Relaxed structures: TaNb3C4

Films of TaNb3C4 with (11-20) faces were cut to different thicknesses. Each has the bulk's composition, and bare surfaces. Indices refer to the conventional cell of the ordered crystal (R-3m). On the cubic axes of the simpler crystal in which Nb and Ta aren't told apart, (11-20) is of the type {110}. The in-plane lattice was held at the bulk's, and all atoms relaxed.

TaNb3C4 (R-3m), relaxed in PBEsol:
{"group": "R-3m", "cell": {"a": 3.144, "c": 30.84}, "sites": [["C", "6c", 0, 0, 0.125], ["C", "6c", 0, 0, 0.3744], ["Nb", "3b", 0, 0, 0.5], ["Nb", "6c", 0, 0, 0.2499], ["Ta", "3a", 0, 0, 0]]}

The (11-20) surface of TaNb3C4 (R-3m), 4.7 Å film, relaxed in PBEsol:
24
Lattice="10.4389 0 0 -0.9466 5.3619 0 0 0 16.1436" pbc="T T F"
C 9.036 0.688 6.49
C 6.172 2.013 6.504
C 3.32 3.349 6.504
C 0.456 4.674 6.49
Nb 5.219 0 6.675
Nb 2.361 1.342 6.666
Ta -0.473 2.681 6.667
Nb 7.132 4.02 6.666
Ta 0 0 8.072
C 3.782 0.675 8.072
Nb 7.59 1.341 8.072
C 0.938 2.011 8.072
Nb 4.746 2.681 8.072
C 8.554 3.351 8.072
Nb 1.903 4.021 8.072
C 5.71 4.686 8.072
Nb 5.219 0 9.468
Nb 2.361 1.342 9.477
Ta -0.473 2.681 9.477
Nb 7.132 4.02 9.477
C 6.172 2.013 9.639
C 3.32 3.349 9.639
C 9.036 0.688 9.653
C 0.456 4.674 9.653

The (11-20) surface of TaNb3C4 (R-3m), 6.3 Å film, relaxed in PBEsol:
32
Lattice="10.4389 0 0 -0.9466 5.3619 0 0 0 17.7154" pbc="T T F"
C 9.03 0.693 6.507
C 6.172 2.013 6.515
C 3.32 3.349 6.515
C 0.462 4.669 6.507
Nb 5.219 0 6.681
Nb 2.368 1.347 6.679
Ta -0.473 2.681 6.687
Nb 7.124 4.015 6.679
Ta 0 0 7.99
C 3.796 0.669 8.024
Nb 7.591 1.339 8.003
C 0.933 2.014 8.041
Nb 4.746 2.681 8
C 8.559 3.348 8.041
Nb 1.901 4.023 8.003
C 5.696 4.692 8.024
Nb 5.219 0 9.715
C 9.033 0.667 9.674
Nb 2.375 1.342 9.713
C 6.169 2.012 9.691
Ta -0.473 2.681 9.726
C 3.323 3.35 9.691
Nb 7.118 4.02 9.713
C 0.46 4.695 9.674
Ta 0 0 11.029
Nb 7.598 1.334 11.036
Nb 4.746 2.681 11.035
Nb 1.895 4.028 11.036
C 3.794 0.668 11.2
C 0.936 1.988 11.209
C 8.557 3.374 11.209
C 5.699 4.694 11.2

The (11-20) surface of TaNb3C4 (R-3m), 7.9 Å film, relaxed in PBEsol:
40
Lattice="10.4389 0 0 -0.9466 5.3619 0 0 0 19.2872" pbc="T T F"
C 9.039 0.699 6.501
C 6.174 2.02 6.498
C 3.318 3.342 6.498
C 0.454 4.663 6.501
Nb 5.219 0 6.697
Nb 2.371 1.357 6.697
Ta -0.473 2.681 6.701
Nb 7.122 4.004 6.697
Ta 0 0 7.993
C 3.797 0.672 8.046
Nb 7.59 1.331 7.987
Nb 4.746 2.681 7.991
Nb 1.902 4.031 7.987
C 5.695 4.69 8.046
C 0.937 2.011 8.061
C 8.556 3.35 8.061
Nb 5.219 0 9.644
C 9.033 0.668 9.644
Nb 2.377 1.339 9.644
C 6.173 2.012 9.644
Ta -0.473 2.681 9.644
C 3.32 3.35 9.644
Nb 7.115 4.022 9.644
C 0.459 4.694 9.644
C 3.797 0.672 11.241
C 0.937 2.011 11.226
C 8.556 3.35 11.226
C 5.695 4.69 11.241
Ta 0 0 11.294
Nb 7.59 1.331 11.3
Nb 4.746 2.681 11.296
Nb 1.902 4.031 11.3
Nb 5.219 0 12.59
Nb 2.371 1.357 12.59
Ta -0.473 2.681 12.586
Nb 7.122 4.004 12.59
C 9.039 0.699 12.786
C 6.174 2.02 12.789
C 3.318 3.342 12.789
C 0.454 4.663 12.786
